Trigonal Sb2TeSe from first principles

Sb2TeSe was modelled from Bi2TeSe (R-3m; itself made from BiTe by substitution) by replacing Bi by Sb.

Structure relaxed by PBEsol in the program VASP. Relaxed separately: the machine-learned potential SevenNet-0.

Computing times, on virtual CPUs of a shared server
Method | k-points | One run
PBEsol (VASP) | 9×9×9 | 41 s on 1 CPU
r2SCAN (VASP) | 9×9×9 | 2.5 min on 1 CPU
SevenNet-0 | n/a | under 1 s on 1 CPU
One run is the wall time to compute the 4-atom cell from scratch, at fixed geometry with those k-points, plus any analysis of its bands, orbitals and charges, which differs between methods.

A machine-learned potential finds that this structure, once disturbed, distorts and gains at least 47 meV per atom. The density of states is a broadened average over interpolated bands, and can be 20% or more from the value at the Fermi level itself. The Fermi velocity is from interpolated bands, which at times puts it 10 to 20% too low.

Property | Method and value
Formation energy (eV/atom) | PBEsol gives −0.044, SevenNet-0 gives −0.040
Volume per atom (Å³) | PBEsol gives 27.28, SevenNet-0 gives 29.11
Bulk modulus (GPa) | SevenNet-0 gives 50
Density of states at E_F (states/eV per atom) | PBEsol gives 0.54
Highest phonon at Γ (cm⁻¹) | SevenNet-0 gives 109
Mean Fermi velocity (10⁵ m/s) | PBEsol gives 10.4

It has no band gap in PBEsol. With 12×12×12 k-points in place of 9×9×9, PBEsol gives a mean Fermi velocity of 11.4 × 10⁵ m/s.

At 0 K, SevenNet-0 finds it unstable, with imaginary vibration at the zone centre (down to 73i cm⁻¹).

Trigonal, R-3m (No. 166, hexagonal axes), with a = 4.527 Å, c = 18.447 Å
Se 3b (0, 0, 1/2)
Te 3a (0, 0, 0)
Sb 6c (0, 0, 0.2413)